Relaxed structures: Sc2YN3

Biaxial strain was applied to Sc2YN3 in the (0001) plane. Positive strain is tensile. Indices refer to the conventional cell of the ordered crystal (P-3m1). On the cubic axes of the simpler crystal in which Sc and Y aren't told apart, (0001) is of the type {111}. The atoms and the rest of the lattice relaxed, so that the only stress is the imposed one.

Sc2YN3 (P-3m1), -1% biaxial strain in the (0001) plane, relaxed in PBEsol (VASP):
{"group": "P-3m1", "cell": {"a": 3.224, "c": 8.013}, "sites": [["N", "1b", 0, 0, 0.5], ["N", "2d", "1/3", "2/3", 0.8196], ["Sc", "2d", "1/3", "2/3", 0.3404], ["Y", "1a", 0, 0, 0]]}

Sc2YN3 (P-3m1), -0.5% biaxial strain in the (0001) plane, relaxed in PBEsol (VASP):
{"group": "P-3m1", "cell": {"a": 3.24, "c": 7.994}, "sites": [["N", "1b", 0, 0, 0.5], ["N", "2d", "1/3", "2/3", 0.8198], ["Sc", "2d", "1/3", "2/3", 0.3404], ["Y", "1a", 0, 0, 0]]}

Sc2YN3 (P-3m1), +0.5% biaxial strain in the (0001) plane, relaxed in PBEsol (VASP):
{"group": "P-3m1", "cell": {"a": 3.272, "c": 7.955}, "sites": [["N", "1b", 0, 0, 0.5], ["N", "2d", "1/3", "2/3", 0.82], ["Sc", "2d", "1/3", "2/3", 0.3404], ["Y", "1a", 0, 0, 0]]}

Sc2YN3 (P-3m1), +1% biaxial strain in the (0001) plane, relaxed in PBEsol (VASP):
{"group": "P-3m1", "cell": {"a": 3.289, "c": 7.936}, "sites": [["N", "1b", 0, 0, 0.5], ["N", "2d", "1/3", "2/3", 0.8201], ["Sc", "2d", "1/3", "2/3", 0.3404], ["Y", "1a", 0, 0, 0]]}

Sc2YN3 (P-3m1), +1% biaxial strain in the (0001) plane, other dimensions held, relaxed in PBEsol (VASP):
{"group": "P-3m1", "cell": {"a": 3.289, "c": 7.974}, "sites": [["N", "1b", 0, 0, 0.5], ["N", "2d", "1/3", "2/3", 0.8202], ["Sc", "2d", "1/3", "2/3", 0.3403], ["Y", "1a", 0, 0, 0]]}
